Relaxed structures: Ta4V5

In Ta4V5, every Ta atom was replaced by Ti, Zr or Hf. Each began in the structure of Ta4V5, and the atoms and the lattice relaxed within its symmetry.

Ti4V5 (I4/mmm), relaxed in PBEsol:
{"group": "I4/mmm", "cell": {"a": 9.297, "c": 3.02}, "sites": [["Ti", "8h", 0.1622, 0.1622, 0.5], ["V", "2a", 0, 0, 0], ["V", "8i", 0, 0.3475, 0]]}

Zr4V5 (I4/mmm), spin-polarized, relaxed in PBEsol:
{"group": "I4/mmm", "cell": {"a": 9.866, "c": 3.121}, "sites": [["V", "2a", 0, 0, 0], ["V", "8i", 0, 0.359, 0], ["Zr", "8h", 0.1628, 0.1628, 0.5]]}

Hf4V5 (I4/mmm), spin-polarized, relaxed in PBEsol:
{"group": "I4/mmm", "cell": {"a": 9.802, "c": 3.111}, "sites": [["Hf", "8h", 0.1618, 0.1618, 0.5], ["V", "2a", 0, 0, 0], ["V", "8i", 0, 0.3567, 0]]}

Zr4V5 (I4/mmm), held on the lattice of Ta4V5, relaxed in r2SCAN:
{"group": "I4/mmm", "cell": {"a": 9.452, "c": 3.116}, "sites": [["V", "2a", 0, 0, 0], ["V", "8i", 0, 0.3558, 0], ["Zr", "8h", 0.1634, 0.1634, 0.5]]}

Zr4V5 (I4/mmm), held on the lattice of Ta4V5, relaxed in PBEsol:
{"group": "I4/mmm", "cell": {"a": 9.381, "c": 3.091}, "sites": [["V", "2a", 0, 0, 0], ["V", "8i", 0, 0.3549, 0], ["Zr", "8h", 0.1635, 0.1635, 0.5]]}
